Relaxed structures: In5Ga3P3Sb5

In In5Ga3P3Sb5, a fraction x of the Ga atoms was replaced by Al. Every composition used one cell of 16 atoms with 3 of these sites, and the atoms and the lattice relaxed.

In5AlGa2P3Sb5 (Pm), relaxed in PBEsol (VASP):
{"group": "Pm", "cell": {"a": 7.494, "b": 4.338, "c": 14.371, "beta": 99.89}, "sites": [["Al", "1a", 0.973, 0, 0.9845], ["Ga", "1a", 0.4882, 0, 0.516], ["Ga", "1b", 0.7697, 0.5, 0.7589], ["In", "1a", 0.2261, 0, 0.7481], ["In", "1a", 0.7487, 0, 0.2348], ["In", "1b", 0.0214, 0.5, 0.5094], ["In", "1b", 0.2528, 0.5, 0.2441], ["In", "1b", 0.5182, 0.5, 0.003], ["P", "1a", 0.1971, 0, 0.5658], ["P", "1a", 0.6996, 0, 0.0539], ["P", "1a", 0.9207, 0, 0.813], ["Sb", "1a", 0.4469, 0, 0.3252], ["Sb", "1b", 0.1668, 0.5, 0.0476], ["Sb", "1b", 0.4471, 0.5, 0.8084], ["Sb", "1b", 0.6851, 0.5, 0.5732], ["Sb", "1b", 0.9386, 0.5, 0.314]]}

In5Al2GaP3Sb5 (Pm), relaxed in PBEsol (VASP):
{"group": "Pm", "cell": {"a": 7.494, "b": 4.341, "c": 14.387, "beta": 99.89}, "sites": [["Al", "1a", 0.4856, 0, 0.5158], ["Al", "1a", 0.973, 0, 0.9845], ["Ga", "1b", 0.7702, 0.5, 0.7591], ["In", "1a", 0.226, 0, 0.7486], ["In", "1a", 0.7502, 0, 0.2345], ["In", "1b", 0.02, 0.5, 0.5093], ["In", "1b", 0.2539, 0.5, 0.2436], ["In", "1b", 0.5182, 0.5, 0.003], ["P", "1a", 0.1955, 0, 0.5663], ["P", "1a", 0.6996, 0, 0.0539], ["P", "1a", 0.9207, 0, 0.8133], ["Sb", "1a", 0.4481, 0, 0.3245], ["Sb", "1b", 0.1666, 0.5, 0.0475], ["Sb", "1b", 0.4473, 0.5, 0.8086], ["Sb", "1b", 0.6851, 0.5, 0.5736], ["Sb", "1b", 0.9398, 0.5, 0.3139]]}

In5Al3P3Sb5 (Pm), relaxed in PBEsol (VASP):
{"group": "Pm", "cell": {"a": 7.496, "b": 4.339, "c": 14.399, "beta": 99.86}, "sites": [["Al", "1a", 0.4861, 0, 0.515], ["Al", "1a", 0.9737, 0, 0.9852], ["Al", "1b", 0.7732, 0.5, 0.76], ["In", "1a", 0.2271, 0, 0.7476], ["In", "1a", 0.749, 0, 0.2345], ["In", "1b", 0.0193, 0.5, 0.5087], ["In", "1b", 0.2527, 0.5, 0.2444], ["In", "1b", 0.5176, 0.5, 0.0031], ["P", "1a", 0.1956, 0, 0.5655], ["P", "1a", 0.6994, 0, 0.0538], ["P", "1a", 0.9215, 0, 0.8137], ["Sb", "1a", 0.4472, 0, 0.3242], ["Sb", "1b", 0.1668, 0.5, 0.0484], ["Sb", "1b", 0.4475, 0.5, 0.8086], ["Sb", "1b", 0.6851, 0.5, 0.5737], ["Sb", "1b", 0.9381, 0.5, 0.3136]]}
